Relaxed structures: Cd3SSeTe

Films of Cd3SSeTe with (10-10) faces were cut to different thicknesses. Each has the bulk's composition, and bare surfaces. Indices refer to the conventional cell of the ordered crystal (P63mc). The in-plane lattice was held at the bulk's, and all atoms relaxed.

The (10-10) surface of Cd3SSeTe (P63mc), 3.8 Å film, relaxed in HSE06:
12
Lattice="4.3833 0 0 0 21.4912 0 0 0 14.2509" pbc="T T F"
Te 2.192 6.125 5.731
Se 2.192 20.403 6.194
Cd 0 0.175 6.796
Cd 0 7.438 6.759
S 2.192 13.288 6.783
Cd 2.192 3.631 6.926
Cd 0 14.377 7.325
S 0 2.542 7.468
Cd 2.192 10.921 7.455
Cd 2.192 18.183 7.492
Se 0 9.658 8.057
Te 0 16.87 8.52

The (10-10) surface of Cd3SSeTe (P63mc), 3.8 Å film, relaxed in PBEsol:
12
Lattice="4.3352 0 0 0 21.2816 0 0 0 14.2509" pbc="T T F"
Te 2.168 6.061 5.699
Se 2.168 20.195 6.186
Cd 0 7.37 6.739
Cd 0 0.176 6.81
S 2.168 13.162 6.758
Cd 2.168 3.598 6.91
Cd 0 14.239 7.341
Cd 2.168 10.817 7.441
S 0 2.522 7.493
Cd 2.168 18.011 7.512
Se 0 9.554 8.065
Te 0 16.702 8.552

The (10-10) surface of Cd3SSeTe (P63mc), 3.8 Å film, relaxed in r2SCAN:
12
Lattice="4.379 0 0 0 21.4489 0 0 0 14.2509" pbc="T T F"
Te 2.19 6.113 5.714
Se 2.19 20.363 6.192
Cd 0 0.174 6.808
Cd 0 7.422 6.754
S 2.19 13.265 6.768
Cd 2.19 3.623 6.919
Cd 0 14.348 7.332
Cd 2.19 10.898 7.443
S 0 2.541 7.483
Cd 2.19 18.147 7.497
Se 0 9.639 8.059
Te 0 16.837 8.537

The (10-10) surface of Cd3SSeTe (P63mc), 7.5 Å film, relaxed in HSE06:
24
Lattice="4.3833 0 0 0 21.4912 0 0 0 18.0037" pbc="T T F"
Te 2.192 6.117 6.102
Se 2.192 20.906 6.278
S 2.192 13.258 6.367
Cd 2.192 18.466 6.953
Cd 2.192 10.96 7.156
Cd 2.192 3.692 7.338
Cd 0 13.989 7.393
Cd 0 0.031 7.612
Cd 0 6.961 7.609
Te 0 16.913 7.613
Se 0 9.714 7.858
S 0 2.604 8.056
S 0 13.35 9.948
Se 0 20.46 10.146
Te 0 6.167 10.39
Cd 0 10.776 10.392
Cd 0 17.707 10.395
Cd 0 3.244 10.611
Cd 2.192 14.437 10.665
Cd 2.192 0.214 10.848
Cd 2.192 7.721 11.051
S 2.192 2.513 11.637
Se 2.192 10.16 11.726
Te 2.192 16.863 11.901

The (10-10) surface of Cd3SSeTe (P63mc), 7.5 Å film, relaxed in PBEsol:
24
Lattice="4.3352 0 0 0 21.2816 0 0 0 18.0037" pbc="T T F"
Te 2.168 6.073 6.122
Se 2.168 20.722 6.295
S 2.168 13.142 6.381
Cd 2.168 18.312 7.016
Cd 2.168 10.875 7.216
Cd 2.168 3.674 7.374
Cd 0 13.839 7.439
Te 0 16.733 7.614
Cd 0 0.009 7.655
Cd 0 6.863 7.654
Se 0 9.596 7.861
S 0 2.568 8.053
S 0 13.208 9.951
Se 0 20.237 10.143
Cd 0 10.649 10.349
Cd 0 17.504 10.349
Te 0 6.092 10.39
Cd 0 3.199 10.565
Cd 2.168 14.315 10.63
Cd 2.168 0.234 10.788
Cd 2.168 7.671 10.988
S 2.168 2.502 11.623
Se 2.168 10.082 11.708
Te 2.168 16.713 11.881

The (10-10) surface of Cd3SSeTe (P63mc), 7.5 Å film, relaxed in r2SCAN:
24
Lattice="4.379 0 0 0 21.4489 0 0 0 18.0037" pbc="T T F"
Te 2.19 6.111 6.101
Se 2.19 20.885 6.276
S 2.19 13.231 6.367
Cd 2.19 18.456 6.987
Cd 2.19 10.946 7.198
Cd 2.19 3.694 7.357
Cd 0 13.952 7.402
Cd 0 0.024 7.624
Cd 0 6.922 7.631
Te 0 16.873 7.594
Se 0 9.678 7.863
S 0 2.596 8.056
S 0 13.32 9.947
Se 0 20.402 10.141
Te 0 6.149 10.41
Cd 0 10.748 10.38
Cd 0 17.646 10.373
Cd 0 3.227 10.601
Cd 2.19 14.419 10.646
Cd 2.19 0.221 10.806
Cd 2.19 7.732 11.016
S 2.19 2.507 11.637
Se 2.19 10.161 11.727
Te 2.19 16.836 11.902

The (10-10) surface of Cd3SSeTe (P63mc), 11.3 Å film, relaxed in HSE06:
36
Lattice="4.3833 0 0 0 21.4912 0 0 0 21.7565" pbc="T T F"
Te 2.192 6.161 5.965
Se 2.192 20.971 6.248
S 2.192 13.356 6.591
Cd 2.192 18.519 6.85
Cd 2.192 3.76 7.245
Cd 2.192 11.013 7.193
Cd 0 6.992 7.486
Te 0 16.952 7.477
Cd 0 0.09 7.595
Cd 0 14.012 7.678
Se 0 9.729 7.827
S 0 2.665 7.974
Cd 0 17.943 10.147
Se 0 20.617 10.134
Te 0 6.144 10.222
S 0 13.255 10.181
Cd 0 10.679 10.361
Cd 0 3.304 10.486
Cd 2.192 14.05 11.27
Cd 2.192 21.425 11.396
Te 2.192 16.89 11.535
S 2.192 2.51 11.576
Cd 2.192 7.198 11.609
Se 2.192 9.871 11.623
S 2.192 13.41 13.783
Se 2.192 20.474 13.93
Cd 2.192 3.266 14.079
Cd 2.192 10.835 14.162
Te 2.192 6.206 14.28
Cd 2.192 17.737 14.27
Cd 0 14.506 14.511
Cd 0 0.267 14.563
Cd 0 7.773 14.906
S 0 2.611 15.166
Se 0 10.225 15.508
Te 0 16.907 15.791

The (10-10) surface of Cd3SSeTe (P63mc), 11.3 Å film, relaxed in PBEsol:
36
Lattice="4.3352 0 0 0 21.2816 0 0 0 21.7565" pbc="T T F"
Te 2.168 6.108 5.999
Se 2.168 20.783 6.291
S 2.168 13.242 6.616
Cd 2.168 18.363 6.955
Cd 2.168 3.749 7.324
Cd 2.168 10.927 7.275
Cd 0 6.903 7.531
Te 0 16.77 7.509
Cd 0 0.084 7.647
Cd 0 13.869 7.727
Se 0 9.612 7.85
S 0 2.634 8.011
Cd 0 17.764 10.143
Se 0 20.412 10.148
Te 0 6.078 10.231
S 0 13.117 10.189
Cd 0 10.565 10.347
Cd 0 3.268 10.494
Cd 2.168 13.909 11.263
Cd 2.168 21.205 11.409
Te 2.168 16.719 11.526
S 2.168 2.477 11.568
Cd 2.168 7.124 11.614
Se 2.168 9.771 11.609
S 2.168 13.275 13.745
Se 2.168 20.253 13.906
Cd 2.168 3.228 14.029
Cd 2.168 10.725 14.109
Te 2.168 6.129 14.247
Cd 2.168 17.543 14.226
Cd 0 14.39 14.433
Cd 0 0.286 14.482
Cd 0 7.722 14.801
S 0 2.601 15.14
Se 0 10.143 15.466
Te 0 16.748 15.758

The (10-10) surface of Cd3SSeTe (P63mc), 11.3 Å film, relaxed in r2SCAN:
36
Lattice="4.379 0 0 0 21.4489 0 0 0 21.7565" pbc="T T F"
Te 2.19 6.151 5.958
Se 2.19 20.953 6.255
S 2.19 13.336 6.594
Cd 2.19 18.512 6.896
Cd 2.19 11.002 7.237
Cd 2.19 3.768 7.277
Cd 0 6.962 7.492
Te 0 16.915 7.462
Cd 0 0.094 7.608
Cd 0 13.982 7.689
Se 0 9.695 7.83
S 0 2.662 7.987
Cd 0 17.899 10.133
Se 0 20.571 10.135
Te 0 6.127 10.228
S 0 13.218 10.18
Cd 0 10.643 10.356
Cd 0 3.29 10.496
Cd 2.19 14.014 11.26
Cd 2.19 21.367 11.401
Te 2.19 16.851 11.528
S 2.19 2.493 11.576
Cd 2.19 7.174 11.624
Se 2.19 9.846 11.622
S 2.19 13.386 13.77
Se 2.19 20.419 13.927
Cd 2.19 3.257 14.067
Cd 2.19 10.818 14.148
Te 2.19 6.191 14.294
Cd 2.19 17.686 14.264
Cd 0 0.277 14.519
Cd 0 14.492 14.48
Cd 0 7.787 14.86
S 0 2.611 15.163
Se 0 10.229 15.502
Te 0 16.875 15.798
